Relaxed structures: Sn4As3

The amount of P in Sn4As3 was varied, by putting it in place of one As atom (site 2 of 2) in cells of 28 and 14 atoms. In each cell the atoms and the lattice relaxed.

Sn4As3 (R-3m), relaxed in SCAN (VASP):
{"group": "R-3m", "cell": {"a": 4.102, "c": 36.282}, "sites": [["As", "3b", 0, 0, 0.5], ["As", "6c", 0, 0, 0.0701], ["Sn", "6c", 0, 0, 0.2111], ["Sn", "6c", 0, 0, 0.3642]]}

P substituting for As (site 2 of 2) in Sn4As3 (R-3m), 8.33% P, relaxed in PBEsol (VASP):
{"group": "R-3m", "cell": {"a": 8.148, "c": 35.775}, "sites": [["As", "6c", 0, 0, 0.4282], ["As", "9e", 0, 0.5, 0], ["As", "18h", 0.001, 0.5005, 0.5707], ["P", "3a", 0, 0, 0], ["Sn", "6c", 0, 0, 0.1368], ["Sn", "6c", 0, 0, 0.2883], ["Sn", "18h", 0.0032, 0.5016, 0.1357], ["Sn", "18h", 0.0072, 0.5036, 0.7106]]}

P substituting for As (site 2 of 2) in Sn4As3 (R-3m), 8.33% P, relaxed in SCAN (VASP):
{"group": "R-3m", "cell": {"a": 8.189, "c": 36.213}, "sites": [["As", "6c", 0, 0, 0.4295], ["As", "9e", 0, 0.5, 0], ["As", "18h", 0.0006, 0.5003, 0.5701], ["P", "3a", 0, 0, 0], ["Sn", "6c", 0, 0, 0.1361], ["Sn", "6c", 0, 0, 0.2888], ["Sn", "18h", 0.0021, 0.501, 0.1355], ["Sn", "18h", 0.0064, 0.5032, 0.7103]]}

P substituting for As (site 2 of 2) in Sn4As3 (R-3m), 16.7% P, relaxed in PBEsol (VASP):
14
Lattice="4.0655 0 0 -2.0327 -3.5208 0 0 -2.3472 -23.8003" pbc="T T T"
Sn 2.033 -3.521 -22.636
As 0 -2.347 -21.209
Sn 0 -4.694 -19.34
P 2.033 -3.521 -17.85
Sn 0 -2.347 -16.361
As 0 -4.694 -14.491
Sn 2.033 -3.521 -13.064
Sn 0 -2.347 -10.86
As 2.033 -1.174 -9.409
Sn 2.033 -3.521 -7.567
As 0 -2.347 -5.95
Sn 2.033 -1.174 -4.333
As 2.033 -3.521 -2.492
Sn 0 -2.347 -1.04

P substituting for As (site 2 of 2) in Sn4As3 (R-3m), 16.7% P, relaxed in SCAN (VASP):
14
Lattice="4.0866 0 0 -2.0433 -3.5391 0 0 -2.3594 -24.1186" pbc="T T T"
Sn 2.043 -3.539 -22.94
As 0 -2.359 -21.538
Sn 0 -4.719 -19.599
P 2.043 -3.539 -18.089
Sn 0 -2.359 -16.579
As 0 -4.719 -14.64
Sn 2.043 -3.539 -13.238
Sn 0 -2.359 -10.971
As 2.043 -1.18 -9.545
Sn 2.043 -3.539 -7.647
As 0 -2.359 -6.03
Sn 2.043 -1.18 -4.412
As 2.043 -3.539 -2.514
Sn 0 -2.359 -1.088
